Relaxed structures: Cu2SiP2Cl2

In Cu2SiP2Cl2, every Si atom was replaced by Ti, Sn or Pb. Each began in the structure of Cu2SiP2Cl2, and the atoms and the lattice relaxed within its symmetry.

Cu2SiP2Cl2 (Fmm2), unstable to distortion according to a learned potential, relaxed in PBE+D3(BJ) (VASP):
{"group": "Fmm2", "cell": {"a": 5.583, "b": 8.543, "c": 12.294}, "sites": [["Cl", "8c", 0, 0.1862, 0.5903], ["Cu", "8b", 0.25, 0.25, 0.3115], ["P", "8d", 0.2055, 0, 0.8561], ["Si", "4a", 0, 0, 0.4841]]}

Cu2SnP2Cl2 (Fmm2), unstable to distortion according to a learned potential, relaxed in PBE+D3(BJ) (VASP):
{"group": "Fmm2", "cell": {"a": 6.111, "b": 7.871, "c": 11.981}, "sites": [["Cl", "8c", 0, 0.1975, 0.1183], ["Cu", "8b", 0.25, 0.25, 0.273], ["P", "8d", 0.1741, 0, 0.8546], ["Sn", "4a", 0, 0, 0.5083]]}

Cu2PbP2Cl2 (Fmm2), unstable to distortion according to a learned potential, relaxed in PBE+D3(BJ) (VASP):
{"group": "Fmm2", "cell": {"a": 6.68, "b": 6.76, "c": 13.664}, "sites": [["Cl", "8d", 0.2317, 0, 0.8623], ["Cu", "8b", 0.25, 0.25, 0.241], ["P", "8c", 0, 0.1577, 0.1392], ["Pb", "4a", 0, 0, 0.5152]]}

Cu2TiP2Cl2 (Fmm2), held on the lattice of Cu2SiP2Cl2, relaxed in PBE+D3(BJ) (VASP):
{"group": "Fmm2", "cell": {"a": 5.59, "b": 8.541, "c": 12.286}, "sites": [["Cl", "8c", 0, 0.1973, 0.5995], ["Cu", "8b", 0.25, 0.25, 0.3064], ["P", "8d", 0.1921, 0, 0.8521], ["Ti", "4a", 0, 0, 0.4841]]}
